Relaxed structures: TiNbCN

In TiNbCN, every Nb atom was replaced by V, Hf or Ta. Each began in the structure of TiNbCN, and the atoms and the lattice relaxed within its symmetry.

TiNbCN (P3m1), relaxed in PBEsol (Quantum ESPRESSO):
{"group": "P3m1", "cell": {"a": 2.962, "c": 5.527}, "sites": [["C", "1b", "1/3", "2/3", 0.9948], ["N", "1b", "1/3", "2/3", 0.5052], ["Nb", "1c", "2/3", "1/3", 0.2488], ["Ti", "1c", "2/3", "1/3", 0.7512]]}

TiNbCN (P3m1), relaxed in PBE (VASP):
{"group": "P3m1", "cell": {"a": 2.992, "c": 5.574}, "sites": [["C", "1b", "1/3", "2/3", 0.9949], ["N", "1b", "1/3", "2/3", 0.5047], ["Nb", "1c", "2/3", "1/3", 0.2483], ["Ti", "1c", "2/3", "1/3", 0.752]]}

TiVCN (P3m1), spin-polarized, relaxed in PBEsol (Quantum ESPRESSO):
{"group": "P3m1", "cell": {"a": 2.842, "c": 5.324}, "sites": [["C", "1b", "1/3", "2/3", 0.0119], ["N", "1b", "1/3", "2/3", 0.491], ["Ti", "1c", "2/3", "1/3", 0.7482], ["V", "1c", "2/3", "1/3", 0.2489]]}

TiVCN (P3m1), spin-polarized, relaxed in PBE (VASP):
{"group": "P3m1", "cell": {"a": 2.875, "c": 5.376}, "sites": [["C", "1b", "1/3", "2/3", 0.0119], ["N", "1b", "1/3", "2/3", 0.4915], ["Ti", "1c", "2/3", "1/3", 0.7484], ["V", "1c", "2/3", "1/3", 0.2482]]}

TiHfCN (P3m1), relaxed in PBEsol (Quantum ESPRESSO):
{"group": "P3m1", "cell": {"a": 3.044, "c": 5.563}, "sites": [["C", "1b", "1/3", "2/3", 0.987], ["Hf", "1c", "2/3", "1/3", 0.2503], ["N", "1b", "1/3", "2/3", 0.5096], ["Ti", "1c", "2/3", "1/3", 0.753]]}

TiHfCN (P3m1), relaxed in PBE (VASP):
{"group": "P3m1", "cell": {"a": 3.076, "c": 5.608}, "sites": [["C", "1b", "1/3", "2/3", 0.9876], ["Hf", "1c", "2/3", "1/3", 0.2502], ["N", "1b", "1/3", "2/3", 0.5081], ["Ti", "1c", "2/3", "1/3", 0.754]]}

TiTaCN (P3m1), relaxed in PBEsol (Quantum ESPRESSO):
{"group": "P3m1", "cell": {"a": 2.96, "c": 5.542}, "sites": [["C", "1b", "1/3", "2/3", 0.9957], ["N", "1b", "1/3", "2/3", 0.5036], ["Ta", "1c", "2/3", "1/3", 0.2486], ["Ti", "1c", "2/3", "1/3", 0.7521]]}

TiTaCN (P3m1), relaxed in PBE (VASP):
{"group": "P3m1", "cell": {"a": 2.991, "c": 5.593}, "sites": [["C", "1b", "1/3", "2/3", 0.9957], ["N", "1b", "1/3", "2/3", 0.5033], ["Ta", "1c", "2/3", "1/3", 0.2481], ["Ti", "1c", "2/3", "1/3", 0.7529]]}

TiVCN (P3m1), held on the lattice of TiNbCN, spin-polarized, relaxed in PBEsol (Quantum ESPRESSO):
{"group": "P3m1", "cell": {"a": 2.962, "c": 5.527}, "sites": [["C", "1b", "1/3", "2/3", 0.0136], ["N", "1b", "1/3", "2/3", 0.4911], ["Ti", "1c", "2/3", "1/3", 0.7477], ["V", "1c", "2/3", "1/3", 0.2475]]}

TiVCN (P3m1), held on the lattice of TiNbCN, spin-polarized, relaxed in PBE (VASP):
{"group": "P3m1", "cell": {"a": 2.992, "c": 5.574}, "sites": [["C", "1b", "1/3", "2/3", 0.0139], ["N", "1b", "1/3", "2/3", 0.4917], ["Ti", "1c", "2/3", "1/3", 0.7478], ["V", "1c", "2/3", "1/3", 0.2467]]}
